Relaxed structures: AuCu8

Films of AuCu8 were cut with (100), (110) or (101) faces. Each has the bulk's composition, and bare surfaces. Indices refer to the conventional cell of the ordered crystal (I4/mmm). On the cubic axes of the simpler crystal in which Cu and Au aren't told apart, (100) is of the type {110}, (110) is of the type {100} and (101) is of the type {311}. The in-plane lattice was held at the bulk's, and all atoms relaxed.

The (100) surface of AuCu8 (I4/mmm), 11.6 Å film, relaxed in r2SCAN:
27
Lattice="7.7485 0 0 0 3.6458 0 0 0 23.3706" pbc="T T F"
Cu 2.44 0 6.638
Cu 5.308 0 6.638
Cu 0 0 6.665
Au 3.874 1.823 7.71
Cu 1.24 1.823 7.809
Cu 6.509 1.823 7.809
Cu 0 0 9.089
Cu 2.556 0 9.164
Cu 5.193 0 9.164
Cu 1.341 1.823 10.349
Cu 6.407 1.823 10.349
Cu 3.874 1.823 10.42
Au 0 0 11.685
Cu 2.632 0 11.685
Cu 5.116 0 11.685
Cu 1.341 1.823 13.022
Cu 3.874 1.823 12.95
Cu 6.407 1.823 13.022
Cu 2.556 0 14.206
Cu 5.193 0 14.206
Cu 0 0 14.282
Cu 1.24 1.823 15.562
Cu 6.509 1.823 15.562
Au 3.874 1.823 15.66
Cu 0 0 16.705
Cu 2.44 0 16.732
Cu 5.308 0 16.732

The (100) surface of AuCu8 (I4/mmm), 11.6 Å film, relaxed in PBEsol:
27
Lattice="7.711 0 0 0 3.6313 0 0 0 23.3706" pbc="T T F"
Cu 0 0 6.682
Cu 2.441 0 6.657
Cu 5.27 0 6.657
Au 3.855 1.816 7.742
Cu 1.236 1.816 7.825
Cu 6.475 1.816 7.825
Cu 0 0 9.1
Cu 2.543 0 9.174
Cu 5.168 0 9.174
Cu 1.332 1.816 10.356
Cu 3.855 1.816 10.426
Cu 6.379 1.816 10.356
Au 0 0 11.685
Cu 2.617 0 11.685
Cu 5.094 0 11.685
Cu 3.855 1.816 12.944
Cu 1.332 1.816 13.014
Cu 6.379 1.816 13.014
Cu 2.543 0 14.197
Cu 5.168 0 14.197
Cu 0 0 14.27
Cu 1.236 1.816 15.546
Cu 6.475 1.816 15.546
Au 3.855 1.816 15.629
Cu 0 0 16.689
Cu 2.441 0 16.714
Cu 5.27 0 16.714

The (110) surface of AuCu8 (I4/mmm), 10.9 Å film, relaxed in r2SCAN:
18
Lattice="5.7743 0.002 0 -1.1522 3.459 0 0 0 22.2143" pbc="T T F"
Cu 0 0 6.533
Cu 3.416 1.138 6.574
Cu 1.206 2.323 6.574
Cu 1.789 0.596 8.364
Au -0.576 1.729 8.365
Cu 2.833 2.865 8.364
Cu 3.434 1.144 10.226
Cu 1.188 2.317 10.226
Cu 0 0 10.261
Cu 1.764 0.588 11.988
Cu -0.576 1.729 11.953
Cu 2.858 2.873 11.988
Au 0 0 13.849
Cu 3.409 1.135 13.85
Cu 1.213 2.326 13.85
Cu 1.782 0.594 15.64
Cu 2.84 2.867 15.64
Cu -0.576 1.729 15.682

The (110) surface of AuCu8 (I4/mmm), 10.9 Å film, relaxed in PBEsol:
18
Lattice="5.7468 0.0005 0 -1.1476 3.4452 0 0 0 22.2143" pbc="T T F"
Cu 0 0 6.556
Cu 3.404 1.134 6.594
Cu 1.196 2.312 6.594
Cu 1.778 0.592 8.379
Au -0.574 1.723 8.38
Cu 2.821 2.853 8.379
Cu 3.419 1.139 10.23
Cu 1.181 2.307 10.23
Cu 0 0 10.262
Cu 1.754 0.584 11.985
Cu -0.574 1.723 11.953
Cu 2.845 2.861 11.985
Au 0 0 13.834
Cu 3.395 1.131 13.835
Cu 1.204 2.315 13.835
Cu 1.77 0.589 15.62
Cu 2.83 2.856 15.62
Cu -0.574 1.723 15.658

The (101) surface of AuCu8 (I4/mmm), 9.9 Å film, relaxed in r2SCAN:
27
Lattice="5.7743 0.0006 0 -0.5761 5.7455 0 0 0 21.799" pbc="T T F"
Cu 0.566 1.288 6.667
Cu 2.406 3.048 6.672
Cu 3.973 5.054 6.667
Au 0.613 4.67 7.411
Cu 2.92 0.885 7.627
Cu 4.61 2.753 7.627
Cu 5.175 0.543 8.732
Cu 1.138 2.404 8.714
Cu 2.92 4.374 8.714
Cu 1.715 0.226 9.803
Cu 3.495 2.062 9.796
Cu 5.144 4.017 9.803
Cu -0.031 1.711 10.9
Au 1.73 3.659 10.9
Cu 3.492 5.606 10.9
Cu 2.322 1.346 11.996
Cu 4.091 3.301 11.996
Cu -0.034 5.255 12.003
Cu 4.637 1.03 13.067
Cu 0.541 2.943 13.085
Cu 2.323 4.914 13.085
Cu 1.117 0.688 14.172
Cu 4.626 4.566 14.172
Au 2.848 2.647 14.388
Cu 3.471 0.284 15.132
Cu 5.262 2.264 15.132
Cu 1.055 4.27 15.127

The (101) surface of AuCu8 (I4/mmm), 9.9 Å film, relaxed in PBEsol:
27
Lattice="5.7468 0.0002 0 -0.5738 5.7181 0 0 0 21.799" pbc="T T F"
Cu 0.56 1.281 6.677
Cu 2.387 3.04 6.678
Cu 3.954 5.033 6.677
Au 0.604 4.652 7.44
Cu 2.901 0.883 7.636
Cu 4.585 2.743 7.636
Cu 5.149 0.541 8.739
Cu 1.132 2.395 8.722
Cu 2.903 4.353 8.722
Cu 1.708 0.223 9.806
Cu 3.476 2.054 9.8
Cu 5.121 3.997 9.806
Cu -0.03 1.704 10.9
Au 1.722 3.641 10.9
Cu 3.474 5.578 10.9
Cu 2.31 1.341 11.993
Cu 4.069 3.286 11.993
Cu -0.032 5.228 11.999
Cu 4.615 1.024 13.06
Cu 0.541 2.93 13.077
Cu 2.312 4.887 13.077
Cu 1.116 0.682 14.164
Cu 4.606 4.539 14.164
Au 2.84 2.63 14.359
Cu 3.458 0.283 15.122
Cu 5.237 2.249 15.122
Cu 1.057 4.242 15.121
